Relaxed structures: Au3In4Bi3

Films of Au3In4Bi3 with (11-20) faces were cut to different thicknesses. Each has the bulk's composition, and bare surfaces. Indices refer to the conventional cell of the ordered crystal (P3m1). The in-plane lattice was held at the bulk's, and all atoms relaxed.

Au3In4Bi3 (P3m1), relaxed in PBEsol:
{"group": "P3m1", "cell": {"a": 4.459, "c": 15.231}, "sites": [["Au", "1a", 0, 0, 0.403], ["Au", "1a", 0, 0, 0.8842], ["Au", "1b", "1/3", "2/3", 0.4787], ["Bi", "1b", "1/3", "2/3", 0.9737], ["Bi", "1c", "2/3", "1/3", 0.1205], ["Bi", "1c", "2/3", "1/3", 0.5698], ["In", "1a", 0, 0, 0.2181], ["In", "1a", 0, 0, 0.6963], ["In", "1c", "2/3", "1/3", 0.3415], ["In", "1c", "2/3", "1/3", 0.8143]]}

The (11-20) surface of Au3In4Bi3 (P3m1), 4.4 Å film, relaxed in r2SCAN:
20
Lattice="15.4581 0 0 0 7.7799 0 0 0 15.2215" pbc="T T F"
In 9.686 5.039 5.463
In 3.057 6.441 5.774
Bi 6.654 6.418 5.86
Bi 13.465 6.381 5.973
Bi 0.16 2.68 7.103
In 11.859 0.71 7.343
Au 9.823 2.668 7.283
Au 7.747 0.647 7.51
Au 2.173 0.693 7.518
In 4.938 0.74 7.495
Au 7.747 4.537 7.712
Au 2.173 4.583 7.703
In 4.938 4.63 7.727
In 11.859 4.6 7.878
Au 9.823 6.558 7.938
Bi 0.16 6.57 8.119
Bi 13.465 2.491 9.248
Bi 6.654 2.528 9.361
In 3.057 2.551 9.448
In 9.686 1.149 9.758

The (11-20) surface of Au3In4Bi3 (P3m1), 4.4 Å film, relaxed in PBEsol:
20
Lattice="15.2332 0 0 0 7.7228 0 0 0 15.2215" pbc="T T F"
In 9.612 5.002 5.474
In 3.075 6.4 5.816
Bi 6.607 6.366 5.852
Bi 13.207 6.249 5.954
Bi 0.108 2.71 7.134
In 11.649 0.665 7.298
Au 9.652 2.641 7.272
Au 2.117 0.728 7.483
Au 7.647 0.656 7.486
In 4.876 0.762 7.466
Au 7.647 4.518 7.736
Au 2.117 4.59 7.739
In 4.876 4.623 7.755
In 11.649 4.527 7.924
Au 9.652 6.502 7.949
Bi 0.108 6.572 8.088
Bi 13.207 2.387 9.267
In 3.075 2.538 9.406
Bi 6.607 2.504 9.369
In 9.612 1.14 9.747

The (11-20) surface of Au3In4Bi3 (P3m1), 6.7 Å film, relaxed in r2SCAN:
30
Lattice="15.4581 0 0 0 7.7799 0 0 0 17.4429" pbc="T T F"
Bi 0.941 1.664 6.081
Bi 5.886 7.466 6.092
In 5.093 4.403 6.313
Bi 13.964 5.962 6.315
Au 2.314 4.098 6.388
In 2.533 6.824 6.381
Au 9.237 3.186 6.893
In 8.434 5.709 6.957
Au 8.392 0.625 7.203
In 11.567 4.512 7.168
In 4.567 0.257 8.721
Au 1.745 0.363 8.721
In 10.76 1.702 8.721
Bi 14.861 2.133 8.721
In 3.186 2.912 8.721
Bi 6.894 2.929 8.721
Bi 0.314 5.313 8.721
Au 6.167 5.771 8.721
Au 10.413 6.704 8.721
In 13.059 7.496 8.721
Au 8.392 0.625 10.24
In 11.567 4.512 10.275
Au 9.237 3.186 10.55
In 8.434 5.709 10.486
Au 2.314 4.098 11.055
In 5.093 4.403 11.13
Bi 13.964 5.962 11.128
In 2.533 6.824 11.062
Bi 0.941 1.664 11.362
Bi 5.886 7.466 11.351

The (11-20) surface of Au3In4Bi3 (P3m1), 6.7 Å film, relaxed in PBEsol:
30
Lattice="15.2332 0 0 0 7.7228 0 0 0 17.4429" pbc="T T F"
Bi 0.821 1.669 6.112
Bi 5.792 7.408 6.117
Bi 13.909 5.884 6.283
Au 2.148 4.125 6.376
In 4.931 4.371 6.428
In 2.507 6.841 6.371
Au 9.173 3.094 6.92
In 8.312 5.593 7.003
In 11.476 4.486 7.17
Au 8.286 0.563 7.251
In 4.457 0.316 8.721
Au 1.632 0.427 8.721
In 10.715 1.666 8.721
Bi 14.504 2.212 8.721
Bi 6.806 2.848 8.721
In 3.037 2.939 8.721
Bi 0.459 5.321 8.721
Au 6.054 5.779 8.721
Au 10.302 6.646 8.721
In 12.971 7.343 8.721
Au 8.286 0.563 10.192
In 11.476 4.486 10.273
In 8.312 5.593 10.44
Au 9.173 3.094 10.523
In 4.931 4.371 11.015
Au 2.148 4.125 11.067
In 2.507 6.841 11.072
Bi 13.909 5.884 11.16
Bi 0.821 1.669 11.331
Bi 5.792 7.408 11.326
